Triclinic MgHgZn2Te2Se2 from first principles

This crystal was built from MgHgZn2Te4 (I-4; itself made from HgTe by substitution) by replacing 50% of the Te by Se in an ordered pattern.

Method
Structure relaxed by HSE06 in our DFT code. Relaxed separately: r2SCAN (our DFT code) and the machine-learned potential PET-MAD-S 1.6+D3(BJ).

Computing times, on virtual CPUs of a shared Intel Xeon server
Method | k-points | One run
HSE06 (our DFT code) | 3×3×3 | 2.8 min on 1 CPU
r2SCAN (our DFT code) | 6×6×6 | 2.5 min on 4 CPUs
GLLB-SC (GPAW) | 6×6×6 | not given
DD-RSH-CAM (VASP) | 3×3×3 | not given
PET-MAD-S 1.6+D3(BJ) | n/a | under 1 s on 1 CPU
One run is the wall time to compute the 8-atom cell from scratch, at fixed geometry with those k-points, plus any analysis of its bands, orbitals and charges, which differs between methods. One run of DD-RSH-CAM (VASP) leaves out the run for its permittivity. Semilocal runs correct the energies, forces and stresses of HSE06 (our DFT code) for a coarse k-mesh, and a single run's time leaves them out.

Spin-orbit coupling is left out of the properties listed below, though the crystal holds Hg and Te. The HSE06 k-mesh is coarse, which can put its gap about 0.05 eV off.

Properties
Band gap (eV): HSE06 gives 1.69, r2SCAN gives 1.27
Formation energy (eV/atom): HSE06 gives −0.736, r2SCAN gives −0.705, PET-MAD-S 1.6+D3(BJ) gives −0.708
Volume per atom (Å³): HSE06 gives 28.37, r2SCAN gives 28.15, PET-MAD-S 1.6+D3(BJ) gives 27.62
Bulk modulus (GPa): HSE06 gives 48, r2SCAN gives 50, PET-MAD-S 1.6+D3(BJ) gives 49

In HSE06 the gap is direct. vdW-DF2 typically makes a semiconductor's gap 1.0 eV too narrow. VdW-DF2 in the program VASP disagrees on the band gap, giving 0.63 eV. WC in the program Quantum ESPRESSO disagrees on the band gap, giving 0.71 eV.

Stability
At 0 K, PBEsol in our DFT code finds no imaginary vibration at the zone centre. Its HSE06 energy of mixing from MgHgZn2Te4 and MgHgZn2Se4 in the I-4 structure is +10 meV/atom.

Structure
The crystal is triclinic (P1). Its primitive cell in POSCAR format:
MgHgZn2Te2Se2
1.0
-3.0794 3.084 6.0722
3.0402 -3.0431 6.0315
3.0801 3.0438 -6.0514
Mg Zn Se Te Hg
1 2 2 2 1
Direct
0.219 0.7555 0.474
0.0005 0.9771 0.9776
0.7742 0.2548 0.5292
0.1053 0.6278 0.9864
0.882 0.8988 0.5276
0.6453 0.1149 0.0174
0.373 0.3591 0.4749
0.5007 0.5121 0.0129